Crystal record: Eu4Sn3S2Te5 (Cm)

This crystal was derived from Pb4Sn3S2Te5 (Cm; itself made from PbTe by substitution) by replacing Pb by Eu.

VASP relaxed the cell in PBEsol, with PBE PAW potentials (S, Sn_d, Te, Eu), a 500 eV cutoff, Gaussian smearing of 0.02 eV. A copy was also relaxed with the machine-learned potential MACE-MPA-0.

Computing times, on virtual CPUs of a shared AMD EPYC server
Method | k-points | One run
PBEsol (VASP) | 6×6×3 | 37 min on 16 CPUs
MACE-MPA-0 | n/a | under 1 s on 1 CPU
One run is the wall time to compute the 14-atom cell from scratch, at fixed geometry with those k-points, plus any analysis of its bands, orbitals and charges, which differs between methods.

The formation energy's elemental references include the S8 molecule. PBEsol: Without U the 4f levels lie too near the Fermi level. The spins were started parallel, and another order may lie lower.

The crystal is monoclinic (Cm). Its primitive cell in fractional coordinates:
a, b, c = 4.353, 9.826, 10.809 Å; α, β, γ = 111.32°, 90°, 102.8°
S 0.7166 0.4333 0.1401
S 0.2811 0.5622 0.8471
Sn 0.0011 0.0023 0.5047
Sn 0.8522 0.7044 0.0636
Sn 0.5791 0.1582 0.2149
Te 0.0026 0.0052 0.0008
Te 0.8525 0.705 0.5594
Te 0.5689 0.1378 0.7236
Te 0.429 0.8581 0.2758
Te 0.1438 0.2875 0.4363
Eu 0.7188 0.4376 0.6672
Eu 0.416 0.8321 0.7868
Eu 0.2774 0.5548 0.3314
Eu 0.1608 0.3216 0.9483

At 0 K, MACE-MPA-0 finds a vibration that is very soft or unstable.

Method | Formation energy (eV/atom) | Spin moment per atom (μB) | Volume per atom (Å³)
PBEsol | −1.154 | 2.00 | 29.88
MACE-MPA-0 | −1.159 | n/a | 32.01

It has no band gap in PBEsol.